Magnetic moments of Co4Zr2Si5 (Ibam)

The starting structure is that of Sc2Cr4Si5 (Ibam), with Cr replaced by Co, and Sc replaced by Zr.

VASP relaxed the atoms and the lattice in PBE, with PBE PAW potentials (Si, Co, Zr_sv), a 520 eV cutoff, Gaussian smearing of 0.1 eV and 5×5×5 k-points along the computed cell's own vectors. The spins are collinear and spin–orbit coupling is left out, so no moment has an orbital part. An atom's moment is the part within a sphere round it, so the atoms' moments needn't add up to the cell's.

Computing times, on virtual CPUs of a shared server
Method | k-points | Work | Runs | Total CPU time
PBE (VASP) | 5×5×5 | 1 cell of 22 atoms, relaxed | 5 | 4.5 h
A total includes any relaxation, mostly from another method's geometry, and further runs for band edges, spin states, other properties or references, whose cells and meshes can differ.

A machine-learned potential finds that the relaxed structure, once disturbed, distorts and gains about 56 meV per atom or more. The PBE formation energy is against the pure elements, each relaxed by the same method, and has no fitted corrections. In a test on known compounds, such values lay typically 0.05 eV per atom from measured enthalpies, and over 0.18 in one case of ten. It doesn't show whether the crystal is stable against other compounds.

The crystal is orthorhombic, Ibam (No. 72), with a = 7.392 Å, b = 15.571 Å, c = 5.106 Å. These and the sites are of the conventional cell, and the computed one has 22 atoms.

Element | Site | Position | Spin moment in PBE (μB)
Si | 4a | 0, 0, 1/4 | 0.00
Si | 8j | 0.2116, 0.2050, 0 | 0.00
Si | 8j | 0.0557, 0.4279, 0 | 0.00
Co | 8g | 0, 0.3020, 1/4 | 0.00
Co | 8j | 0.2454, 0.0484, 0 | 0.00
Zr | 8j | 0.3734, 0.3585, 0 | 0.00

Property | Method and value
Net spin moment of the 22-atom cell | PBE gives 0.01 μB
Formation energy | PBE gives −0.573 eV/atom
Volume | PBE gives 13.36 Å³ per atom

In PBE the state given has no atom with a moment of 0.1 μB or more, and no gap or one of under 0.1 eV. Its spins started with sizes of 2.5 μB on Co. The crystal was first relaxed from a start with parallel spins, and two other patterns of signs were then tried at that geometry. Both ended with much the same moments as the first. An order that wasn't tried may lie lower. The relaxation kept the symmetry of the atoms and their starting spins. Any distortions of under 0.02 Å were then averaged out.